Relaxed structures: Cu2In3Sn2

In Cu2In3Sn2, every Sn atom was replaced by Si, Sb, Au or Bi. Each began in the structure of Cu2In3Sn2, and the atoms and the lattice relaxed within its symmetry.

Cu2In3Sn2 (C2/m), unstable to distortion according to a learned potential, relaxed in PBEsol:
{"group": "C2/m", "cell": {"a": 13.611, "b": 3.23, "c": 6.752, "beta": 91.35}, "sites": [["Cu", "4i", 0.0446, 0, 0.6799], ["In", "2b", 0, 0.5, 0], ["In", "4i", 0.1199, 0.5, 0.3821], ["Sn", "4i", 0.205, 0.5, 0.8086]]}

Cu2In3Sn2 (C2/m), unstable to distortion according to a learned potential, relaxed in HSE06:
{"group": "C2/m", "cell": {"a": 13.441, "b": 3.36, "c": 6.792, "beta": 91.14}, "sites": [["Cu", "4i", 0.046, 0, 0.6808], ["In", "2b", 0, 0.5, 0], ["In", "4i", 0.1216, 0.5, 0.3822], ["Sn", "4i", 0.2073, 0.5, 0.8144]]}

Cu2In3Sn2 (C2/m), unstable to distortion according to a learned potential, relaxed in HSE12:
{"group": "C2/m", "cell": {"a": 13.415, "b": 3.355, "c": 6.78, "beta": 91.09}, "sites": [["Cu", "4i", 0.0461, 0, 0.6811], ["In", "2b", 0, 0.5, 0], ["In", "4i", 0.1217, 0.5, 0.3816], ["Sn", "4i", 0.2075, 0.5, 0.8144]]}

Cu2In3Si2 (C2/m), unstable to distortion according to a learned potential, relaxed in PBEsol:
{"group": "C2/m", "cell": {"a": 12.916, "b": 2.878, "c": 6.902, "beta": 92.98}, "sites": [["Cu", "4i", 0.1, 0, 0.2899], ["In", "2b", 0, 0.5, 0], ["In", "4i", 0.1141, 0.5, 0.6242], ["Si", "4i", 0.2259, 0.5, 0.1479]]}

Cu2In3Si2 (C2/m), unstable to distortion according to a learned potential, relaxed in HSE06 (doubtful: it relaxed to a cell whose proportions differ from the given one's by over 8%):
{"group": "C2/m", "cell": {"a": 12.537, "b": 3.001, "c": 7.057, "beta": 94.87}, "sites": [["Cu", "4i", 0.1033, 0, 0.2917], ["In", "2b", 0, 0.5, 0], ["In", "4i", 0.1187, 0.5, 0.6229], ["Si", "4i", 0.2277, 0.5, 0.1361]]}

Cu2In3Si2 (C2/m), unstable to distortion according to a learned potential, relaxed in HSE12 (doubtful: it relaxed to a cell whose proportions differ from the given one's by over 8%):
{"group": "C2/m", "cell": {"a": 12.53, "b": 2.992, "c": 7.053, "beta": 95.03}, "sites": [["Cu", "4i", 0.1025, 0, 0.2924], ["In", "2b", 0, 0.5, 0], ["In", "4i", 0.1187, 0.5, 0.624], ["Si", "4i", 0.2277, 0.5, 0.1357]]}

Cu2In3Sb2 (C2/m), relaxed in PBEsol:
{"group": "C2/m", "cell": {"a": 13.63, "b": 3.263, "c": 6.769, "beta": 90.64}, "sites": [["Cu", "4i", 0.0398, 0, 0.6781], ["In", "2b", 0, 0.5, 0], ["In", "4i", 0.121, 0.5, 0.3829], ["Sb", "4i", 0.1995, 0.5, 0.7983]]}

Cu2In3Sb2 (C2/m), relaxed in HSE06:
{"group": "C2/m", "cell": {"a": 13.531, "b": 3.337, "c": 6.949, "beta": 90.26}, "sites": [["Cu", "4i", 0.0394, 0, 0.681], ["In", "2b", 0, 0.5, 0], ["In", "4i", 0.1227, 0.5, 0.3847], ["Sb", "4i", 0.1996, 0.5, 0.7897]]}

Cu2In3Sb2 (C2/m), relaxed in HSE12:
{"group": "C2/m", "cell": {"a": 13.525, "b": 3.331, "c": 6.937, "beta": 90.0}, "sites": [["Cu", "4i", 0.0386, 0, 0.3186], ["In", "2b", 0, 0.5, 0], ["In", "4i", 0.1229, 0.5, 0.615], ["Sb", "4i", 0.1996, 0.5, 0.2114]]}

Cu2In3Au2 (C2/m), relaxed in PBEsol:
{"group": "C2/m", "cell": {"a": 12.607, "b": 3.028, "c": 6.594, "beta": 90.31}, "sites": [["Au", "4i", 0.2073, 0.5, 0.8299], ["Cu", "4i", 0.0481, 0, 0.6739], ["In", "2b", 0, 0.5, 0], ["In", "4i", 0.1395, 0.5, 0.3834]]}

Cu2In3Au2 (C2/m), relaxed in HSE06:
{"group": "C2/m", "cell": {"a": 12.68, "b": 3.095, "c": 6.671, "beta": 90.15}, "sites": [["Au", "4i", 0.2088, 0.5, 0.8298], ["Cu", "4i", 0.0482, 0, 0.6754], ["In", "2b", 0, 0.5, 0], ["In", "4i", 0.1404, 0.5, 0.3861]]}

Cu2In3Au2 (C2/m), relaxed in HSE12:
{"group": "C2/m", "cell": {"a": 12.67, "b": 3.087, "c": 6.674, "beta": 90.1}, "sites": [["Au", "4i", 0.2089, 0.5, 0.8298], ["Cu", "4i", 0.0481, 0, 0.6754], ["In", "2b", 0, 0.5, 0], ["In", "4i", 0.1405, 0.5, 0.3861]]}

Cu2In3Bi2 (C2/m), unstable to distortion according to a learned potential, relaxed in PBEsol:
{"group": "C2/m", "cell": {"a": 14.346, "b": 3.283, "c": 6.74, "beta": 91.18}, "sites": [["Bi", "4i", 0.1984, 0.5, 0.2024], ["Cu", "4i", 0.0343, 0, 0.3236], ["In", "2b", 0, 0.5, 0], ["In", "4i", 0.1165, 0.5, 0.6207]]}

Cu2In3Bi2 (C2/m), unstable to distortion according to a learned potential, relaxed in HSE06:
{"group": "C2/m", "cell": {"a": 14.179, "b": 3.372, "c": 6.878, "beta": 90.78}, "sites": [["Bi", "4i", 0.2011, 0.5, 0.2052], ["Cu", "4i", 0.0357, 0, 0.3204], ["In", "2b", 0, 0.5, 0], ["In", "4i", 0.1171, 0.5, 0.6175]]}

Cu2In3Bi2 (C2/m), unstable to distortion according to a learned potential, relaxed in HSE12:
{"group": "C2/m", "cell": {"a": 14.131, "b": 3.368, "c": 6.885, "beta": 90.81}, "sites": [["Bi", "4i", 0.2014, 0.5, 0.206], ["Cu", "4i", 0.0353, 0, 0.3196], ["In", "2b", 0, 0.5, 0], ["In", "4i", 0.1174, 0.5, 0.6164]]}

Cu2In3Bi2 (C2/m), held on the lattice of Cu2In3Sn2, relaxed in r2SCAN:
{"group": "C2/m", "cell": {"a": 13.701, "b": 3.256, "c": 6.797, "beta": 91.15}, "sites": [["Bi", "4i", 0.2026, 0.5, 0.796], ["Cu", "4i", 0.0364, 0, 0.6795], ["In", "2b", 0, 0.5, 0], ["In", "4i", 0.1169, 0.5, 0.3844]]}

Cu2In3Bi2 (C2/m), held on the lattice of Cu2In3Sn2, relaxed in PBEsol:
{"group": "C2/m", "cell": {"a": 13.613, "b": 3.229, "c": 6.752, "beta": 91.36}, "sites": [["Bi", "4i", 0.2035, 0.5, 0.7992], ["Cu", "4i", 0.0376, 0, 0.6786], ["In", "2b", 0, 0.5, 0], ["In", "4i", 0.1175, 0.5, 0.3834]]}

Cu2In3Bi2 (C2/m), held on the lattice of Cu2In3Sn2, relaxed in HSE06:
{"group": "C2/m", "cell": {"a": 13.442, "b": 3.361, "c": 6.79, "beta": 91.12}, "sites": [["Bi", "4i", 0.206, 0.5, 0.7973], ["Cu", "4i", 0.0387, 0, 0.6821], ["In", "2b", 0, 0.5, 0], ["In", "4i", 0.1178, 0.5, 0.3856]]}

Cu2In3Bi2 (C2/m), held on the lattice of Cu2In3Sn2, relaxed in HSE12:
{"group": "C2/m", "cell": {"a": 13.416, "b": 3.357, "c": 6.777, "beta": 91.05}, "sites": [["Bi", "4i", 0.2061, 0.5, 0.7968], ["Cu", "4i", 0.0385, 0, 0.6825], ["In", "2b", 0, 0.5, 0], ["In", "4i", 0.1179, 0.5, 0.3859]]}
